Computed properties of ZrAuNi4 (F-43m)

ZrAuNi4 was built from ZrAuCu4 (F-43m) by replacing Cu by Ni.

Method
r2SCAN: meta-GGA DFT (VASP), gave the structure
PBEsol: plane-wave DFT (VASP), relaxed for itself
SevenNet-0: machine-learned potential, relaxed for itself

Computing times, on virtual CPUs of a shared Intel Xeon server
Method | k-points | One run
r2SCAN (VASP) | 9×9×9 | not given
r2SCAN (GPAW) | 9×9×9 | 2 min on 6 CPUs
PBEsol (VASP) | 9×9×9 | not given
HLE17 (VASP) | 9×9×9 | not given
SevenNet-0 | n/a | under 1 s on 1 CPU
PBEsol+DMFT (w2dynamics) | 12×12×12 | not given
One run is the wall time to compute the 6-atom cell from scratch, at fixed geometry with those k-points, plus any analysis of its bands, orbitals and charges, which differs between methods. DMFT's k-points and times are for primitive cells, which can have fewer atoms, and one run covers its bands and all the iterations of its loop.

The properties listed below are for a state with no moment on Ni. The density of states is a broadened average over interpolated bands, and can be 20% or more from the value at the Fermi level itself. A review of the runs doubts the density of states, as the average over energy may be far from the value at the Fermi level itself, and can even change the other way.

Structure
The crystal is cubic (F-43m). Its primitive cell in JSON:
{"lattice_angstrom": [[0.0, 3.3893, 3.3893], [3.3893, 0.0, 3.3893], [3.3893, 3.3893, 0.0]], "species": ["Ni", "Ni", "Ni", "Ni", "Zr", "Au"], "fractional": [[0.3755, 0.8736, 0.3755], [0.3755, 0.3755, 0.8736], [0.3755, 0.3755, 0.3755], [0.8736, 0.3755, 0.3755], [0.0, 0.0, 0.0], [0.75, 0.75, 0.75]]}

Stability
At 0 K, SevenNet-0 finds no imaginary vibration in a supercell of 48 atoms.

Properties
Method | Formation energy (eV/atom) | Volume per atom (Å³) | Bulk modulus (GPa) | Density of states within 0.4 eV of E_F (states/eV per atom)
r2SCAN | −0.439 | 12.98 | n/a | 0.68
PBEsol | −0.480 | 12.78 | n/a | 0.75
SevenNet-0 | −0.407 | 13.37 | 183 | n/a

It has no band gap in r2SCAN, and the states at the Fermi level are mainly Ni d. Dynamical mean-field theory (PBEsol+DMFT in w2dynamics; U = 8.5 eV and J = 0.93 eV on Ni d) describes the paramagnet at 600 K. Such results depend on U and J. The paramagnet is a Fermi liquid. It has a mass enhancement of 1.6 and no large unscreened d moment.